Relaxed structures: InAl2N3

In InAl2N3, one N atom in 18 (next to 1 Al and 3 In) was replaced by C or O. All runs used one cell of 36 atoms, in which the atoms and the lattice relaxed.

C substituting for N (next to 1 Al and 3 In) in InAl2N3 (P63mc), 1 in 18, spin-polarized, relaxed in PBEsol (VASP):
{"group": "P31m", "cell": {"a": 5.604, "c": 16.036}, "sites": [["Al", "1a", 0, 0, 0.3253], ["Al", "1a", 0, 0, 0.677], ["Al", "2b", "1/3", "2/3", 0.324], ["Al", "2b", "1/3", "2/3", 0.6733], ["Al", "3c", 0, 0.3328, 0.1714], ["Al", "3c", 0, 0.3352, 0.8277], ["C", "1a", 0, 0, 0.5557], ["In", "1a", 0, 0, 0.9977], ["In", "2b", "1/3", "2/3", 0.999], ["In", "3c", 0, 0.3318, 0.4953], ["N", "1a", 0, 0, 0.2074], ["N", "1a", 0, 0, 0.8613], ["N", "2b", "1/3", "2/3", 0.2063], ["N", "2b", "1/3", "2/3", 0.5545], ["N", "2b", "1/3", "2/3", 0.863], ["N", "3c", 0, 0.3322, 0.0548], ["N", "3c", 0, 0.3358, 0.3591], ["N", "3c", 0, 0.3368, 0.71]]}

O substituting for N (next to 1 Al and 3 In) in InAl2N3 (P63mc), 1 in 18, spin-polarized, relaxed in PBEsol (VASP):
{"group": "P31m", "cell": {"a": 5.591, "c": 16.046}, "sites": [["Al", "1a", 0, 0, 0.3188], ["Al", "1a", 0, 0, 0.6749], ["Al", "2b", "1/3", "2/3", 0.328], ["Al", "2b", "1/3", "2/3", 0.6765], ["Al", "3c", 0, 0.3324, 0.8288], ["Al", "3c", 0, 0.3363, 0.1726], ["In", "1a", 0, 0, 0.003], ["In", "2b", "1/3", "2/3", 0.0013], ["In", "3c", 0, 0.3273, 0.5044], ["N", "1a", 0, 0, 0.1401], ["N", "1a", 0, 0, 0.7932], ["N", "2b", "1/3", "2/3", 0.1377], ["N", "2b", "1/3", "2/3", 0.4458], ["N", "2b", "1/3", "2/3", 0.7943], ["N", "3c", 0, 0.3319, 0.9457], ["N", "3c", 0, 0.3352, 0.6418], ["N", "3c", 0, 0.336, 0.2907], ["O", "1a", 0, 0, 0.431]]}
